Relaxed structures: Mg5Ge

Films of Mg5Ge with (10-10) faces were cut to different thicknesses. Each has the bulk's composition, and bare surfaces. The in-plane lattice was held at the bulk's, and all atoms relaxed.

The (10-10) surface of Mg5Ge (R32), 4.7 Å film, relaxed in PBE (VASP):
18
Lattice="15.1467 0 0 0 5.4308 0 0 0 16.1958" pbc="T T F"
Mg 0.014 2.676 6.282
Mg 2.656 1.03 6.432
Mg 12.544 0.851 6.472
Mg 7.411 1.034 6.581
Mg 10.09 2.722 6.593
Ge 5.03 2.571 6.989
Mg 0.043 5.41 7.911
Mg 2.524 3.672 8.098
Mg 7.507 3.677 8.111
Mg 12.688 3.677 8.084
Ge 10.098 5.263 8.098
Mg 5.006 5.41 8.285
Ge 0.019 2.571 9.207
Mg 12.785 1.034 9.615
Mg 10.106 2.722 9.603
Mg 7.652 0.851 9.724
Mg 2.393 1.03 9.764
Mg 5.035 2.676 9.914

The (10-10) surface of Mg5Ge (R32), 6.3 Å film, relaxed in PBE (VASP):
24
Lattice="15.1467 0 0 0 5.4308 0 0 0 17.7635" pbc="T T F"
Mg 10.055 3.501 6.206
Mg 14.811 2.281 6.422
Mg 8.527 0.79 6.521
Mg 11.908 1.051 6.531
Mg 2.466 0.954 6.668
Ge 4.645 2.627 7.073
Mg 7.319 3.386 7.658
Mg 5.184 0.017 7.859
Mg 12.594 3.742 8.015
Mg 2.389 3.578 8.226
Mg 0.03 5.333 8.373
Ge 10.303 5.325 8.551
Ge 14.941 2.609 9.213
Mg 10.068 2.617 9.39
Mg 7.708 0.863 9.537
Mg 12.651 1.026 9.748
Mg 4.914 2.733 9.904
Mg 2.779 0.67 10.105
Ge 5.453 5.343 10.691
Mg 7.632 3.67 11.095
Mg 1.571 3.506 11.242
Mg 13.337 3.766 11.233
Mg 10.434 4.996 11.341
Mg 0.043 0.786 11.557

The (10-10) surface of Mg5Ge (R32), 7.8 Å film, relaxed in PBE (VASP):
30
Lattice="15.1467 0 0 0 5.4308 0 0 0 19.3313" pbc="T T F"
Mg 2.108 1.258 6.215
Mg 14.614 2.999 6.39
Mg 10.183 3.426 6.502
Mg 8.645 0.583 6.824
Mg 11.904 0.925 6.936
Mg 7.157 3.136 7.14
Ge 4.375 2.516 7.169
Mg 5.14 5.33 7.517
Mg 2.091 3.91 7.747
Mg 14.868 0.364 8.08
Mg 12.602 3.699 8.458
Ge 10.29 5.098 8.953
Mg 2.706 1.122 9.237
Mg 9.546 2.403 9.501
Ge 0 2.829 9.666
Mg 7.573 5.095 9.666
Mg 5.601 2.403 9.83
Mg 12.441 1.122 10.095
Ge 4.857 5.098 10.378
Mg 2.545 3.699 10.873
Mg 0.279 0.364 11.251
Mg 13.055 3.91 11.585
Mg 10.007 5.33 11.814
Ge 10.772 2.516 12.163
Mg 7.99 3.136 12.191
Mg 3.243 0.925 12.395
Mg 6.501 0.583 12.507
Mg 4.964 3.426 12.829
Mg 0.533 2.999 12.941
Mg 13.039 1.258 13.117

The (10-10) surface of Mg5Ge (R32), 9.4 Å film, relaxed in PBE (VASP):
36
Lattice="15.1467 0 0 0 5.4308 0 0 0 20.899" pbc="T T F"
Mg 14.874 3.278 6.041
Mg 9.775 3.369 6.305
Mg 2.115 1.394 6.484
Mg 11.402 0.696 6.663
Mg 8.283 0.562 6.752
Mg 14.467 0.58 7.436
Ge 4.203 2.646 7.654
Mg 7.05 3.213 7.877
Mg 12.506 3.407 7.935
Mg 1.827 4.156 8.167
Mg 4.771 5.372 8.312
Ge 9.976 4.816 8.881
Mg 9.907 2.153 9.197
Ge 14.823 2.568 9.479
Mg 2.32 1.514 9.65
Mg 7.454 0.55 9.684
Mg 12.379 0.628 9.773
Mg 5.072 2.545 10.322
Mg 15.124 5.261 10.577
Mg 7.817 3.343 11.126
Mg 12.741 3.266 11.215
Mg 2.729 4.23 11.249
Ge 5.372 5.284 11.42
Mg 10.289 4.869 11.702
Ge 10.22 2.1 12.018
Mg 0.278 2.656 12.587
Mg 3.221 1.44 12.732
Mg 13.146 0.498 13.022
Mg 7.689 0.692 12.964
Ge 0.846 5.361 13.245
Mg 5.729 3.295 13.463
Mg 11.912 3.278 14.147
Mg 8.794 3.412 14.236
Mg 2.934 4.109 14.415
Mg 10.421 0.653 14.594
Mg 5.322 0.563 14.858
